Crystal record: Hg3ZnSe3Te (Pm)

This crystal was modelled from Cd3ZnSe3Te (Pm; itself made from CdSe by substitution) by replacing Cd by Hg.

We optimised the atoms and lattice with plane-wave r2SCAN in our DFT code, keeping the symmetry. For comparison we relaxed it with the hybrid HSE06 (VASP), PBEsol (our DFT code) and the machine-learned potential PET-OMat-S.

Computing times, on virtual CPUs of a shared AMD EPYC server
Method | k-points | One run
r2SCAN (our DFT code) | 4×6×4 | 1.8 min on 1 CPU
PBEsol (our DFT code) | 4×6×4 | 77 s on 1 CPU
r2SCAN+SOC (our DFT code) | 4×6×4 | 2.4 min on 2 CPUs
HISS (our DFT code) | 3×4×3 | 2 min on 2 CPUs
HSE06 (VASP) | 3×4×3 | not given
PET-OMat-S | n/a | under 1 s on 1 CPU
One run is the wall time to compute the 8-atom cell from scratch, at fixed geometry with those k-points, plus any analysis of its bands, orbitals and charges, which differs between methods. Semilocal runs correct the energies, forces and stresses of HISS (our DFT code) and HSE06 (VASP) for a coarse k-mesh, and a single run's time leaves them out.

Spin-orbit coupling is left out of the properties listed below, though the crystal holds Hg and Te. The HSE06 k-mesh is coarse, which can put its gap about 0.1 eV off.

Band gap (eV): r2SCAN gives 0.00, HSE06 gives 0.30, PBEsol gives 0.00
Formation energy (eV/atom): r2SCAN gives −0.353, HSE06 gives −0.405, PBEsol gives −0.274, PET-OMat-S gives −0.286
Volume per atom (Å³): r2SCAN gives 29.19, HSE06 gives 29.26, PBEsol gives 28.49, PET-OMat-S gives 30.39
Bulk modulus (GPa): PBEsol gives 51, PET-OMat-S gives 41
Shear modulus (GPa): PBEsol gives 16, PET-OMat-S gives 15
Debye temperature from elasticity (K): PBEsol gives 160, PET-OMat-S gives 158

It has no band gap in r2SCAN. The hybrid HISS in our DFT code disagrees on the band gap, giving 0.66 eV.

At 0 K, r2SCAN finds no imaginary vibration at the zone centre.

The crystal is monoclinic (Pm). Its primitive cell in POSCAR format:
Hg3ZnSe3Te
1.0
-0.0384 7.1293 0
0 0 4.3581
7.5171 -0.0046 0
Zn Se Hg Te
1 3 3 1
Direct
0.0067 0 0.6516
0.8827 0 0.3478
0.3817 0.5 0.1722
0.3508 0 0.6662
0.5061 0 0.3426
0.0048 0.5 0.1724
0.4881 0.5 0.8317
0.8826 0.5 0.8155

Zn has 2 Se at 2.44 to 2.46 and 2 Te at 2.66 Å.